Relaxed structures: TeO2

In TeO2, one Te atom in 16 was replaced by Sc, Mn or Cu. All runs used one cell of 48 atoms, in which the atoms and the lattice relaxed.

TeO2 (P41212), relaxed in HISS:
{"group": "P4_12_12", "cell": {"a": 4.817, "c": 7.716}, "sites": [["O", "8b", 0.1425, 0.7355, 0.57], ["Te", "4a", 0.0338, 0.9662, 0.75]]}

Sc substituting for Te in TeO2 (P41212), 1 in 16, spin-polarized, relaxed in r2SCAN:
{"group": "C2", "cell": {"a": 13.772, "b": 13.762, "c": 10.181, "beta": 132.38}, "sites": [["O", "4c", 0.0625, 0.6031, 0.1853], ["O", "4c", 0.0683, 0.2771, 0.9373], ["O", "4c", 0.0718, 0.7803, 0.9458], ["O", "4c", 0.0738, 0.1058, 0.1959], ["O", "4c", 0.1164, 0.728, 0.4325], ["O", "4c", 0.1166, 0.9101, 0.2811], ["O", "4c", 0.1197, 0.1496, 0.6892], ["O", "4c", 0.1223, 0.2245, 0.4457], ["O", "4c", 0.1248, 0.6493, 0.6871], ["O", "4c", 0.1253, 0.9736, 0.5526], ["O", "4c", 0.1312, 0.47, 0.563], ["O", "4c", 0.1387, 0.4017, 0.3241], ["O", "4c", 0.1772, 0.3459, 0.8063], ["O", "4c", 0.1775, 0.0146, 0.0605], ["O", "4c", 0.182, 0.5287, 0.067], ["O", "4c", 0.1859, 0.8488, 0.8128], ["Sc", "2a", 0, 0.0114, 0], ["Te", "2a", 0, 0.5152, 0], ["Te", "2b", 0, 0.2364, 0.5], ["Te", "2b", 0, 0.7354, 0.5], ["Te", "4c", 0.108, 0.7513, 0.2425], ["Te", "4c", 0.111, 0.2418, 0.2514], ["Te", "4c", 0.1377, 0.9994, 0.7461], ["Te", "4c", 0.1426, 0.4972, 0.7555], ["Te", "4c", 0.2457, 0.9875, 0.4874], ["Te", "4c", 0.2464, 0.2623, 0.9991]]}

Sc substituting for Te in TeO2 (P41212), 1 in 16, spin-polarized, relaxed in PBEsol:
{"group": "C2", "cell": {"a": 13.742, "b": 13.731, "c": 10.022, "beta": 133.14}, "sites": [["O", "4c", 0.0709, 0.2726, 0.9469], ["O", "4c", 0.0719, 0.6009, 0.1945], ["O", "4c", 0.0734, 0.776, 0.9525], ["O", "4c", 0.0834, 0.1035, 0.2041], ["O", "4c", 0.1147, 0.9113, 0.2727], ["O", "4c", 0.1207, 0.9762, 0.5466], ["O", "4c", 0.1212, 0.1514, 0.6972], ["O", "4c", 0.1229, 0.7306, 0.4415], ["O", "4c", 0.126, 0.6518, 0.6958], ["O", "4c", 0.127, 0.2272, 0.4518], ["O", "4c", 0.1275, 0.4738, 0.5572], ["O", "4c", 0.1371, 0.4032, 0.3163], ["O", "4c", 0.1713, 0.345, 0.8005], ["O", "4c", 0.1748, 0.0136, 0.0505], ["O", "4c", 0.1779, 0.8469, 0.8045], ["O", "4c", 0.1795, 0.5254, 0.0563], ["Sc", "2a", 0, 0.0081, 0], ["Te", "2a", 0, 0.5106, 0], ["Te", "2b", 0, 0.2407, 0.5], ["Te", "2b", 0, 0.7404, 0.5], ["Te", "4c", 0.1135, 0.7515, 0.2435], ["Te", "4c", 0.1165, 0.2431, 0.252], ["Te", "4c", 0.1334, 0.9991, 0.7477], ["Te", "4c", 0.1396, 0.4983, 0.7569], ["Te", "4c", 0.2453, 0.9915, 0.4874], ["Te", "4c", 0.247, 0.2574, 0.9995]]}

Sc substituting for Te in TeO2 (P41212), 1 in 16, spin-polarized, relaxed in HISS:
{"group": "C2", "cell": {"a": 13.699, "b": 13.683, "c": 10.185, "beta": 132.26}, "sites": [["O", "4c", 0.0611, 0.6043, 0.1814], ["O", "4c", 0.0677, 0.2769, 0.9345], ["O", "4c", 0.0715, 0.7796, 0.9415], ["O", "4c", 0.0752, 0.1085, 0.1967], ["O", "4c", 0.1137, 0.7272, 0.4295], ["O", "4c", 0.1176, 0.1484, 0.6848], ["O", "4c", 0.1187, 0.9082, 0.2887], ["O", "4c", 0.1194, 0.2263, 0.4423], ["O", "4c", 0.1224, 0.6479, 0.6834], ["O", "4c", 0.1288, 0.9732, 0.5578], ["O", "4c", 0.1351, 0.4697, 0.5669], ["O", "4c", 0.1402, 0.3998, 0.326], ["O", "4c", 0.1781, 0.0141, 0.0637], ["O", "4c", 0.1784, 0.3468, 0.8096], ["O", "4c", 0.1827, 0.5286, 0.071], ["O", "4c", 0.1875, 0.8501, 0.8171], ["Sc", "2a", 0, 0.016, 0], ["Te", "2a", 0, 0.5169, 0], ["Te", "2b", 0, 0.2346, 0.5], ["Te", "2b", 0, 0.7333, 0.5], ["Te", "4c", 0.1061, 0.751, 0.2437], ["Te", "4c", 0.1086, 0.2433, 0.2517], ["Te", "4c", 0.1395, 0.9993, 0.7463], ["Te", "4c", 0.1442, 0.4965, 0.754], ["Te", "4c", 0.2454, 0.9857, 0.4891], ["Te", "4c", 0.2476, 0.2642, 0.9994]]}

Mn substituting for Te in TeO2 (P41212), 1 in 16, spin-polarized, relaxed in r2SCAN:
{"group": "C2", "cell": {"a": 13.571, "b": 13.757, "c": 10.088, "beta": 130.78}, "sites": [["Mn", "2a", 0, 0.9605, 0], ["O", "4c", 0.0541, 0.8522, 0.6848], ["O", "4c", 0.0575, 0.3513, 0.6831], ["O", "4c", 0.0648, 0.5326, 0.4319], ["O", "4c", 0.0704, 0.0334, 0.4378], ["O", "4c", 0.0989, 0.9876, 0.9358], ["O", "4c", 0.1177, 0.3987, 0.1867], ["O", "4c", 0.1182, 0.8931, 0.1808], ["O", "4c", 0.1248, 0.4715, 0.9409], ["O", "4c", 0.1264, 0.223, 0.0559], ["O", "4c", 0.1275, 0.1527, 0.8095], ["O", "4c", 0.1286, 0.7155, 0.0605], ["O", "4c", 0.1332, 0.6498, 0.8138], ["O", "4c", 0.1854, 0.2792, 0.5699], ["O", "4c", 0.1857, 0.7807, 0.5733], ["O", "4c", 0.1887, 0.0983, 0.3082], ["O", "4c", 0.1906, 0.5974, 0.3169], ["Te", "2a", 0, 0.4838, 0], ["Te", "2b", 0, 0.2647, 0.5], ["Te", "2b", 0, 0.7673, 0.5], ["Te", "4c", 0.1041, 0.0023, 0.7542], ["Te", "4c", 0.112, 0.5, 0.7473], ["Te", "4c", 0.1373, 0.248, 0.2489], ["Te", "4c", 0.1381, 0.7451, 0.2513], ["Te", "4c", 0.2487, 0.0139, 0.495], ["Te", "4c", 0.2498, 0.2354, 0.9996]]}

Mn substituting for Te in TeO2 (P41212), 1 in 16, spin-polarized, relaxed in PBEsol:
{"group": "C2", "cell": {"a": 13.557, "b": 13.702, "c": 9.931, "beta": 131.91}, "sites": [["Mn", "2a", 0, 0.9679, 0], ["O", "4c", 0.0633, 0.8489, 0.6942], ["O", "4c", 0.0668, 0.3493, 0.6927], ["O", "4c", 0.0676, 0.5292, 0.4434], ["O", "4c", 0.0737, 0.0289, 0.4479], ["O", "4c", 0.1067, 0.9888, 0.9452], ["O", "4c", 0.1168, 0.8977, 0.1875], ["O", "4c", 0.1193, 0.4007, 0.1961], ["O", "4c", 0.121, 0.2276, 0.048], ["O", "4c", 0.1235, 0.72, 0.0538], ["O", "4c", 0.1261, 0.1545, 0.802], ["O", "4c", 0.1305, 0.4752, 0.9487], ["O", "4c", 0.1309, 0.6527, 0.8049], ["O", "4c", 0.1749, 0.0939, 0.2913], ["O", "4c", 0.1819, 0.5966, 0.3115], ["O", "4c", 0.183, 0.2774, 0.5606], ["O", "4c", 0.1834, 0.7744, 0.5627], ["Te", "2a", 0, 0.4881, 0], ["Te", "2b", 0, 0.2601, 0.5], ["Te", "2b", 0, 0.7608, 0.5], ["Te", "4c", 0.1086, 0.0014, 0.755], ["Te", "4c", 0.117, 0.5006, 0.7474], ["Te", "4c", 0.1315, 0.2471, 0.2478], ["Te", "4c", 0.133, 0.7464, 0.2517], ["Te", "4c", 0.2474, 0.009, 0.4921], ["Te", "4c", 0.2499, 0.241, 0.9993]]}

Mn substituting for Te in TeO2 (P41212), 1 in 16, spin-polarized, relaxed in HISS:
{"group": "C2", "cell": {"a": 13.492, "b": 13.706, "c": 10.094, "beta": 130.56}, "sites": [["Mn", "2a", 0, 0.9564, 0], ["O", "4c", 0.053, 0.8543, 0.6807], ["O", "4c", 0.057, 0.3525, 0.679], ["O", "4c", 0.0639, 0.5315, 0.4276], ["O", "4c", 0.07, 0.0334, 0.4333], ["O", "4c", 0.0953, 0.9849, 0.9307], ["O", "4c", 0.1159, 0.3978, 0.1821], ["O", "4c", 0.119, 0.8918, 0.1788], ["O", "4c", 0.1203, 0.4711, 0.9359], ["O", "4c", 0.1285, 0.1511, 0.8147], ["O", "4c", 0.131, 0.2232, 0.0622], ["O", "4c", 0.1331, 0.7153, 0.066], ["O", "4c", 0.1352, 0.6476, 0.8187], ["O", "4c", 0.1855, 0.2776, 0.5722], ["O", "4c", 0.1857, 0.7824, 0.5764], ["O", "4c", 0.1911, 0.5988, 0.3193], ["O", "4c", 0.1935, 0.1025, 0.3174], ["Te", "2a", 0, 0.4823, 0], ["Te", "2b", 0, 0.2666, 0.5], ["Te", "2b", 0, 0.7704, 0.5], ["Te", "4c", 0.102, 0.0027, 0.7543], ["Te", "4c", 0.1103, 0.5, 0.7479], ["Te", "4c", 0.14, 0.2496, 0.2501], ["Te", "4c", 0.1406, 0.7443, 0.2518], ["Te", "4c", 0.2494, 0.2331, 0], ["Te", "4c", 0.2495, 0.0166, 0.4957]]}

Cu substituting for Te in TeO2 (P41212), 1 in 16, spin-polarized, relaxed in r2SCAN:
{"group": "C2", "cell": {"a": 13.603, "b": 13.618, "c": 10.126, "beta": 130.96}, "sites": [["Cu", "2a", 0, 0.9449, 0], ["O", "4c", 0.0565, 0.8466, 0.6858], ["O", "4c", 0.0647, 0.5262, 0.4359], ["O", "4c", 0.0688, 0.3475, 0.689], ["O", "4c", 0.0704, 0.0284, 0.4297], ["O", "4c", 0.1108, 0.9645, 0.9511], ["O", "4c", 0.1203, 0.4017, 0.1865], ["O", "4c", 0.1214, 0.4696, 0.938], ["O", "4c", 0.1279, 0.6502, 0.8157], ["O", "4c", 0.1293, 0.2219, 0.0601], ["O", "4c", 0.131, 0.1472, 0.8184], ["O", "4c", 0.1351, 0.7346, 0.0716], ["O", "4c", 0.1365, 0.9094, 0.2308], ["O", "4c", 0.1757, 0.2789, 0.549], ["O", "4c", 0.1838, 0.784, 0.5697], ["O", "4c", 0.186, 0.6044, 0.32], ["O", "4c", 0.1964, 0.1036, 0.3155], ["Te", "2a", 0, 0.4869, 0], ["Te", "2b", 0, 0.2618, 0.5], ["Te", "2b", 0, 0.7618, 0.5], ["Te", "4c", 0.1033, 0.9945, 0.7627], ["Te", "4c", 0.1141, 0.4994, 0.7499], ["Te", "4c", 0.1386, 0.2487, 0.2505], ["Te", "4c", 0.1446, 0.7586, 0.2628], ["Te", "4c", 0.2483, 0.2367, 0.0001], ["Te", "4c", 0.2494, 0.5157, 0.5054]]}

Cu substituting for Te in TeO2 (P41212), 1 in 16, spin-polarized, relaxed in PBEsol:
{"group": "C2", "cell": {"a": 13.58, "b": 13.621, "c": 9.967, "beta": 132.1}, "sites": [["Cu", "2a", 0, 0.9485, 0], ["O", "4c", 0.0664, 0.8443, 0.6951], ["O", "4c", 0.068, 0.5209, 0.4476], ["O", "4c", 0.075, 0.0235, 0.4426], ["O", "4c", 0.0765, 0.3453, 0.6972], ["O", "4c", 0.116, 0.9664, 0.9577], ["O", "4c", 0.1225, 0.4056, 0.1975], ["O", "4c", 0.1243, 0.2281, 0.0529], ["O", "4c", 0.1265, 0.6514, 0.8066], ["O", "4c", 0.1281, 0.4728, 0.9469], ["O", "4c", 0.1286, 0.1491, 0.81], ["O", "4c", 0.1296, 0.7379, 0.0646], ["O", "4c", 0.1393, 0.9138, 0.243], ["O", "4c", 0.1739, 0.274, 0.5416], ["O", "4c", 0.1741, 0.6046, 0.312], ["O", "4c", 0.181, 0.7799, 0.5579], ["O", "4c", 0.1858, 0.1027, 0.3043], ["Te", "2a", 0, 0.4924, 0], ["Te", "2b", 0, 0.2567, 0.5], ["Te", "2b", 0, 0.7565, 0.5], ["Te", "4c", 0.1073, 0.9947, 0.7623], ["Te", "4c", 0.1196, 0.4991, 0.7507], ["Te", "4c", 0.1326, 0.2492, 0.2495], ["Te", "4c", 0.1388, 0.7565, 0.2631], ["Te", "4c", 0.249, 0.0119, 0.4908], ["Te", "4c", 0.249, 0.2414, 0.9995]]}
